TaMoAu2 (Cmmm)

TaMoAu2 was derived from TaMoIr2 (Cmmm) by replacing Ir by Au.

Method
Our DFT code relaxed the cell in r2SCAN, with our DFT code's soft PAW datasets, plane waves to 500 eV, Gaussian smearing of 0.1 eV. A copy was also relaxed with PBEsol (our DFT code).

Computing times, on virtual CPUs of a shared AMD EPYC server
Method | k-points | One run
r2SCAN (our DFT code) | 9×9×14 | 77 s on 1 CPU
PBEsol (our DFT code) | 9×9×14 | 47 s on 1 CPU
r2SCAN+SOC (VASP) | 9×9×14 | not given
MS-B86bl (VASP) | 9×9×14 | not given
HSE06 (our DFT code) | 7×7×11 | 40 s on 4 CPUs
One run is the wall time to compute the 4-atom cell from scratch, at fixed geometry with those k-points, plus any analysis of its bands, orbitals and charges, which differs between methods.

The plasma energy is the unscreened one, from the bands' slopes on the Fermi surface, which was sampled on a fine grid of its own, and not on the k-mesh. It is not the plasmon's energy, which is shifted by transitions between bands. Among metals that have been measured, Drude fits to optical data mostly come within 10% of such values for simple and noble metals. They are up to about 40% lower for transition metals and their compounds, and lower still for strongly correlated ones. The mean over directions is a root mean square. Spin-orbit coupling can matter with Au and Ta: in tests on metals with 5d elements, it lowered the plasma energy by 5% typically and 17% at most. The product ρλ of resistivity and mean free path follows from the Fermi surface alone, which was sampled on a fine grid of its own, and not on the k-mesh. It assumes one mean free path λ for all electrons, and gives neither ρ nor λ by itself. The smaller it is, the less resistivity a thin film's or wire's surfaces add. As a guide to real films it is rough: among metals that have been measured, fits to resistivity against thickness match it for some, and are larger for most, at times tenfold. The mean over directions is a harmonic one. Spin-orbit coupling can matter with Au and Ta: in tests on W and Pt, it raised ρλ by 10 to 25%.

Properties
Property | r2SCAN | PBEsol
Formation energy (eV/atom) | 0.114 | 0.062
Volume per atom (Å³) | 16.71 | 16.37
Drude plasma energy (mean over directions), in eV | 5.85 | 5.97
Resistivity times mean free path, ρλ (mean over directions), in 10⁻¹⁶ Ω m² | 7.99 | 7.53

It has no band gap in r2SCAN, and the states at the Fermi level are mainly Mo d and Ta d. It has none in HSE06 either.

Stability
At 0 K, PBEsol finds no imaginary vibration at the zone centre. In r2SCAN it is unstable against its elements.

Structure
data_TaMoAu2
_symmetry_space_group_name_H-M 'Cmmm'
_symmetry_Int_Tables_number 65
_cell_length_a 5.564
_cell_length_b 8.594
_cell_length_c 2.795
_cell_angle_alpha 90
_cell_angle_beta 90
_cell_angle_gamma 90
loop_
_atom_site_label
_atom_site_fract_x
_atom_site_fract_y
_atom_site_fract_z
Mo1 0 0.5 0
Ta1 0 0 0
Au1 0.25 0.25 0.5